Relaxed structures: WN

Films of WN with (11-20) faces were cut to different thicknesses. Each has the bulk's composition, and bare surfaces. The in-plane lattice was held at the bulk's, and all atoms relaxed.

The (11-20) surface of WN (P-6m2), 9.9 Å film, relaxed in PBEsol:
14
Lattice="2.8813 0 0 0 4.9174 0 0 0 21.5173" pbc="T T F"
N 0 4.079 6.571
W 1.441 2.574 6.673
N 0 1.586 7.901
W 1.441 4.887 7.857
W 1.441 2.451 9.308
N 0 4.1 9.351
N 0 1.634 10.759
W 1.441 4.907 10.759
W 1.441 2.451 12.209
N 0 4.1 12.166
N 0 1.586 13.616
W 1.441 4.887 13.66
W 1.441 2.574 14.844
N 0 4.079 14.946
